Computed properties of SrLaAgSn (F-43m)

The starting structure is a calculated one from the Alexandria database (agm001333324).

How was it computed?
Structure relaxed by r2SCAN in our DFT code. Relaxed separately: PBEsol (our DFT code).

Computing times, on virtual CPUs of a shared AMD EPYC server
Method | k-points | One run
r2SCAN (our DFT code) | 9×9×9 | 32 s on 1 CPU
PBEsol (our DFT code) | 9×9×9 | 25 s on 1 CPU
r2SCAN-L (VASP) | 9×9×9 | not given
LAK (VASP) | 9×9×9 | not given
HSE06 (our DFT code) | 7×7×7 | 43 s on 4 CPUs
One run is the wall time to compute the 4-atom cell from scratch, at fixed geometry with those k-points, plus any analysis of its bands, orbitals and charges, which differs between methods.

The plasma energy is the unscreened one, from the bands' slopes on the Fermi surface, which was sampled on a fine grid of its own, and not on the k-mesh. It is not the plasmon's energy, which is shifted by transitions between bands. Among metals that have been measured, Drude fits to optical data mostly come within 10% of such values for simple and noble metals. They are up to about 40% lower for transition metals and their compounds, and lower still for strongly correlated ones. The resistivity is only the part that phonons cause in a perfect, ordered crystal, by the Boltzmann equation with harmonic phonons and no thermal expansion. In tests, half of 74 compounds measured 1.1 to 2 times r2SCAN's value, or 1.2 to 2.1 times PBEsol's, in part from their defects. A quarter measured more, carbides often several times as much, and a few about a third less than was computed.

What does the calculation predict?
Formation energy (eV/atom): r2SCAN gives −0.595, PBEsol gives −0.529
Volume per atom (Å³): r2SCAN gives 30.35, PBEsol gives 29.02
Resistivity from phonons at 300 K (mean over directions), in μΩ cm: PBEsol gives 33.9
Drude plasma energy (mean over directions), in eV: r2SCAN gives 1.90, PBEsol gives 2.20

It has no band gap in r2SCAN. It has none in HSE06 either. With a finer grid through the Fermi surface, r2SCAN gives a Drude plasma energy (mean over directions) of 1.80 eV.

What is known of its stability?
At 0 K, r2SCAN finds no imaginary vibration in a supercell of 32 atoms.

Where are the atoms?
Cubic, F-43m (No. 216), with a = 7.860 Å
Sr 4a (0, 0, 0)
Ag 4c (1/4, 1/4, 1/4)
Sn 4d (1/4, 1/4, 3/4)
La 4b (0, 0, 1/2)